Relaxed structures: Ir2Pt2Ni3Al7

In Ir2Pt2Ni3Al7, every Ir atom was replaced by Co or Rh. Each began in the structure of Ir2Pt2Ni3Al7, and the atoms and the lattice relaxed within its symmetry.

Ir2Pt2Ni3Al7 (P4/mmm), relaxed in PBEsol (our DFT code):
{"group": "P4/mmm", "cell": {"a": 2.893, "c": 21.686}, "sites": [["Al", "1c", 0.5, 0.5, 0], ["Al", "2h", 0.5, 0.5, 0.1468], ["Al", "2h", 0.5, 0.5, 0.3046], ["Al", "2h", 0.5, 0.5, 0.4349], ["Ir", "2g", 0, 0, 0.074], ["Ni", "1b", 0, 0, 0.5], ["Ni", "2g", 0, 0, 0.3701], ["Pt", "2g", 0, 0, 0.2264]]}

Ir2Pt2Ni3Al7 (P4/mmm), relaxed in MS-PBEl (VASP):
{"group": "P4/mmm", "cell": {"a": 2.903, "c": 21.638}, "sites": [["Al", "1c", 0.5, 0.5, 0], ["Al", "2h", 0.5, 0.5, 0.1468], ["Al", "2h", 0.5, 0.5, 0.3037], ["Al", "2h", 0.5, 0.5, 0.4346], ["Ir", "2g", 0, 0, 0.0738], ["Ni", "1b", 0, 0, 0.5], ["Ni", "2g", 0, 0, 0.3698], ["Pt", "2g", 0, 0, 0.2257]]}

Ir2Pt2Ni3Al7 (P4/mmm), relaxed in r2SCAN+rVV10 (our DFT code):
{"group": "P4/mmm", "cell": {"a": 2.897, "c": 21.578}, "sites": [["Al", "1c", 0.5, 0.5, 0], ["Al", "2h", 0.5, 0.5, 0.1468], ["Al", "2h", 0.5, 0.5, 0.3046], ["Al", "2h", 0.5, 0.5, 0.4349], ["Ir", "2g", 0, 0, 0.0739], ["Ni", "1b", 0, 0, 0.5], ["Ni", "2g", 0, 0, 0.3701], ["Pt", "2g", 0, 0, 0.2263]]}

Ir2Pt2Ni3Al7 (P4/mmm), relaxed in HSE06 (our DFT code):
{"group": "P4/mmm", "cell": {"a": 2.902, "c": 21.579}, "sites": [["Al", "1c", 0.5, 0.5, 0], ["Al", "2h", 0.5, 0.5, 0.1456], ["Al", "2h", 0.5, 0.5, 0.3034], ["Al", "2h", 0.5, 0.5, 0.4341], ["Ir", "2g", 0, 0, 0.0733], ["Ni", "1b", 0, 0, 0.5], ["Ni", "2g", 0, 0, 0.3693], ["Pt", "2g", 0, 0, 0.2246]]}

Ir2Pt2Ni3Al7 (P4/mmm), relaxed in HISS (our DFT code):
{"group": "P4/mmm", "cell": {"a": 2.893, "c": 21.474}, "sites": [["Al", "1c", 0.5, 0.5, 0], ["Al", "2h", 0.5, 0.5, 0.1453], ["Al", "2h", 0.5, 0.5, 0.3034], ["Al", "2h", 0.5, 0.5, 0.434], ["Ir", "2g", 0, 0, 0.073], ["Ni", "1b", 0, 0, 0.5], ["Ni", "2g", 0, 0, 0.3694], ["Pt", "2g", 0, 0, 0.2241]]}

Ir2Pt2Ni3Al7 (P4/mmm), relaxed in LDA (SIESTA):
{"group": "P4/mmm", "cell": {"a": 2.873, "c": 21.522}, "sites": [["Al", "1c", 0.5, 0.5, 0], ["Al", "2h", 0.5, 0.5, 0.1475], ["Al", "2h", 0.5, 0.5, 0.3059], ["Al", "2h", 0.5, 0.5, 0.4353], ["Ir", "2g", 0, 0, 0.0743], ["Ni", "1b", 0, 0, 0.5], ["Ni", "2g", 0, 0, 0.3708], ["Pt", "2g", 0, 0, 0.2273]]}

Co2Pt2Ni3Al7 (P4/mmm), relaxed in r2SCAN+rVV10 (our DFT code):
{"group": "P4/mmm", "cell": {"a": 2.85, "c": 21.178}, "sites": [["Al", "1c", 0.5, 0.5, 0], ["Al", "2h", 0.5, 0.5, 0.1334], ["Al", "2h", 0.5, 0.5, 0.2969], ["Al", "2h", 0.5, 0.5, 0.4324], ["Co", "2g", 0, 0, 0.0675], ["Ni", "1b", 0, 0, 0.5], ["Ni", "2g", 0, 0, 0.3653], ["Pt", "2g", 0, 0, 0.2143]]}

Co2Pt2Ni3Al7 (P4/mmm), relaxed in HSE06 (our DFT code):
{"group": "P4/mmm", "cell": {"a": 2.83, "c": 21.518}, "sites": [["Al", "1c", 0.5, 0.5, 0], ["Al", "2h", 0.5, 0.5, 0.1324], ["Al", "2h", 0.5, 0.5, 0.2969], ["Al", "2h", 0.5, 0.5, 0.4324], ["Co", "2g", 0, 0, 0.0673], ["Ni", "1b", 0, 0, 0.5], ["Ni", "2g", 0, 0, 0.3648], ["Pt", "2g", 0, 0, 0.2144]]}

Co2Pt2Ni3Al7 (P4/mmm), relaxed in HISS (our DFT code):
{"group": "P4/mmm", "cell": {"a": 2.82, "c": 21.403}, "sites": [["Al", "1c", 0.5, 0.5, 0], ["Al", "2h", 0.5, 0.5, 0.1316], ["Al", "2h", 0.5, 0.5, 0.2969], ["Al", "2h", 0.5, 0.5, 0.4323], ["Co", "2g", 0, 0, 0.0674], ["Ni", "1b", 0, 0, 0.5], ["Ni", "2g", 0, 0, 0.3648], ["Pt", "2g", 0, 0, 0.2143]]}

Rh2Pt2Ni3Al7 (P4/mmm), relaxed in PBEsol (our DFT code):
{"group": "P4/mmm", "cell": {"a": 2.905, "c": 21.366}, "sites": [["Al", "1c", 0.5, 0.5, 0], ["Al", "2h", 0.5, 0.5, 0.1449], ["Al", "2h", 0.5, 0.5, 0.303], ["Al", "2h", 0.5, 0.5, 0.4343], ["Ni", "1b", 0, 0, 0.5], ["Ni", "2g", 0, 0, 0.3689], ["Pt", "2g", 0, 0, 0.224], ["Rh", "2g", 0, 0, 0.073]]}

Rh2Pt2Ni3Al7 (P4/mmm), relaxed in MS-PBEl (VASP):
{"group": "P4/mmm", "cell": {"a": 2.916, "c": 21.358}, "sites": [["Al", "1c", 0.5, 0.5, 0], ["Al", "2h", 0.5, 0.5, 0.1455], ["Al", "2h", 0.5, 0.5, 0.3023], ["Al", "2h", 0.5, 0.5, 0.4342], ["Ni", "1b", 0, 0, 0.5], ["Ni", "2g", 0, 0, 0.3689], ["Pt", "2g", 0, 0, 0.2238], ["Rh", "2g", 0, 0, 0.0732]]}

Rh2Pt2Ni3Al7 (P4/mmm), relaxed in r2SCAN+rVV10 (our DFT code):
{"group": "P4/mmm", "cell": {"a": 2.907, "c": 21.314}, "sites": [["Al", "1c", 0.5, 0.5, 0], ["Al", "2h", 0.5, 0.5, 0.1451], ["Al", "2h", 0.5, 0.5, 0.3031], ["Al", "2h", 0.5, 0.5, 0.4344], ["Ni", "1b", 0, 0, 0.5], ["Ni", "2g", 0, 0, 0.369], ["Pt", "2g", 0, 0, 0.224], ["Rh", "2g", 0, 0, 0.0731]]}

Rh2Pt2Ni3Al7 (P4/mmm), relaxed in HSE06 (our DFT code):
{"group": "P4/mmm", "cell": {"a": 2.899, "c": 21.488}, "sites": [["Al", "1c", 0.5, 0.5, 0], ["Al", "2h", 0.5, 0.5, 0.1439], ["Al", "2h", 0.5, 0.5, 0.3025], ["Al", "2h", 0.5, 0.5, 0.4337], ["Ni", "1b", 0, 0, 0.5], ["Ni", "2g", 0, 0, 0.3685], ["Pt", "2g", 0, 0, 0.2228], ["Rh", "2g", 0, 0, 0.0726]]}

Rh2Pt2Ni3Al7 (P4/mmm), relaxed in HISS (our DFT code):
{"group": "P4/mmm", "cell": {"a": 2.885, "c": 21.467}, "sites": [["Al", "1c", 0.5, 0.5, 0], ["Al", "2h", 0.5, 0.5, 0.1437], ["Al", "2h", 0.5, 0.5, 0.3029], ["Al", "2h", 0.5, 0.5, 0.4339], ["Ni", "1b", 0, 0, 0.5], ["Ni", "2g", 0, 0, 0.3686], ["Pt", "2g", 0, 0, 0.223], ["Rh", "2g", 0, 0, 0.0727]]}

Rh2Pt2Ni3Al7 (P4/mmm), relaxed in LDA (SIESTA):
{"group": "P4/mmm", "cell": {"a": 2.879, "c": 21.291}, "sites": [["Al", "1c", 0.5, 0.5, 0], ["Al", "2h", 0.5, 0.5, 0.1453], ["Al", "2h", 0.5, 0.5, 0.3044], ["Al", "2h", 0.5, 0.5, 0.4348], ["Ni", "1b", 0, 0, 0.5], ["Ni", "2g", 0, 0, 0.3698], ["Pt", "2g", 0, 0, 0.2249], ["Rh", "2g", 0, 0, 0.0732]]}

Co2Pt2Ni3Al7 (P4/mmm), held on the lattice of Ir2Pt2Ni3Al7, relaxed in r2SCAN (our DFT code):
{"group": "P4/mmm", "cell": {"a": 2.902, "c": 21.62}, "sites": [["Al", "1c", 0.5, 0.5, 0], ["Al", "2h", 0.5, 0.5, 0.1336], ["Al", "2h", 0.5, 0.5, 0.2963], ["Al", "2h", 0.5, 0.5, 0.4322], ["Co", "2g", 0, 0, 0.0675], ["Ni", "1b", 0, 0, 0.5], ["Ni", "2g", 0, 0, 0.365], ["Pt", "2g", 0, 0, 0.214]]}

Co2Pt2Ni3Al7 (P4/mmm), held on the lattice of Ir2Pt2Ni3Al7, relaxed in PBEsol (our DFT code):
{"group": "P4/mmm", "cell": {"a": 2.893, "c": 21.686}, "sites": [["Al", "1c", 0.5, 0.5, 0], ["Al", "2h", 0.5, 0.5, 0.1334], ["Al", "2h", 0.5, 0.5, 0.2962], ["Al", "2h", 0.5, 0.5, 0.4322], ["Co", "2g", 0, 0, 0.0675], ["Ni", "1b", 0, 0, 0.5], ["Ni", "2g", 0, 0, 0.3648], ["Pt", "2g", 0, 0, 0.2143]]}

Co2Pt2Ni3Al7 (P4/mmm), held on the lattice of Ir2Pt2Ni3Al7, relaxed in r2SCAN+rVV10 (our DFT code):
{"group": "P4/mmm", "cell": {"a": 2.897, "c": 21.576}, "sites": [["Al", "1c", 0.5, 0.5, 0], ["Al", "2h", 0.5, 0.5, 0.1336], ["Al", "2h", 0.5, 0.5, 0.2963], ["Al", "2h", 0.5, 0.5, 0.4322], ["Co", "2g", 0, 0, 0.0675], ["Ni", "1b", 0, 0, 0.5], ["Ni", "2g", 0, 0, 0.365], ["Pt", "2g", 0, 0, 0.214]]}

Co2Pt2Ni3Al7 (P4/mmm), held on the lattice of Ir2Pt2Ni3Al7, relaxed in HSE06 (our DFT code):
{"group": "P4/mmm", "cell": {"a": 2.902, "c": 21.572}, "sites": [["Al", "1c", 0.5, 0.5, 0], ["Al", "2h", 0.5, 0.5, 0.1332], ["Al", "2h", 0.5, 0.5, 0.2959], ["Al", "2h", 0.5, 0.5, 0.4319], ["Co", "2g", 0, 0, 0.0674], ["Ni", "1b", 0, 0, 0.5], ["Ni", "2g", 0, 0, 0.3646], ["Pt", "2g", 0, 0, 0.2132]]}

Co2Pt2Ni3Al7 (P4/mmm), held on the lattice of Ir2Pt2Ni3Al7, relaxed in HISS (our DFT code):
{"group": "P4/mmm", "cell": {"a": 2.893, "c": 21.468}, "sites": [["Al", "1c", 0.5, 0.5, 0], ["Al", "2h", 0.5, 0.5, 0.1323], ["Al", "2h", 0.5, 0.5, 0.296], ["Al", "2h", 0.5, 0.5, 0.4318], ["Co", "2g", 0, 0, 0.0676], ["Ni", "1b", 0, 0, 0.5], ["Ni", "2g", 0, 0, 0.3646], ["Pt", "2g", 0, 0, 0.2134]]}
